Relaxed structures: Sr2PdCuAs2

In Sr2PdCuAs2, a fraction x of the Cu atoms was replaced by Li. Every composition used one cell of 12 atoms with 2 of these sites, and the atoms and the lattice relaxed.

Sr2PdCuAs2 (Amm2), relaxed in r2SCAN (VASP):
{"group": "Amm2", "cell": {"a": 8.818, "b": 4.262, "c": 7.388}, "sites": [["As", "2a", 0, 0, 0.6666], ["As", "2b", 0.5, 0, 0.3332], ["Cu", "2b", 0.5, 0, 0.6666], ["Pd", "2a", 0, 0, 0.3335], ["Sr", "4c", 0.2489, 0, 0.0001]]}

Sr2PdCuAs2 (Amm2), relaxed in PBEsol (GPAW):
{"group": "Amm2", "cell": {"a": 8.734, "b": 4.232, "c": 7.334}, "sites": [["As", "2a", 0, 0, 0.6666], ["As", "2b", 0.5, 0, 0.3332], ["Cu", "2b", 0.5, 0, 0.6666], ["Pd", "2a", 0, 0, 0.3334], ["Sr", "4c", 0.2487, 0, 0.0001]]}

Sr4Pd2LiCuAs4 (Imm2), relaxed in PBEsol (GPAW):
{"group": "Imm2", "cell": {"a": 4.266, "b": 17.303, "c": 7.437}, "sites": [["As", "2a", 0, 0, 0.6717], ["As", "2b", 0, 0.5, 0.659], ["As", "4d", 0, 0.2468, 0.334], ["Cu", "2b", 0, 0.5, 0.3341], ["Li", "2a", 0, 0, 0.3311], ["Pd", "4d", 0, 0.2511, 0.6666], ["Sr", "4d", 0, 0.1247, 0.9962], ["Sr", "4d", 0, 0.3742, 0.0052]]}

Sr2PdLiAs2 (Amm2), relaxed in r2SCAN (VASP):
{"group": "Amm2", "cell": {"a": 8.643, "b": 4.349, "c": 7.542}, "sites": [["As", "2a", 0, 0, 0.6672], ["As", "2b", 0.5, 0, 0.3331], ["Li", "2b", 0.5, 0, 0.6659], ["Pd", "2a", 0, 0, 0.3337], ["Sr", "4c", 0.2543, 0, 0]]}
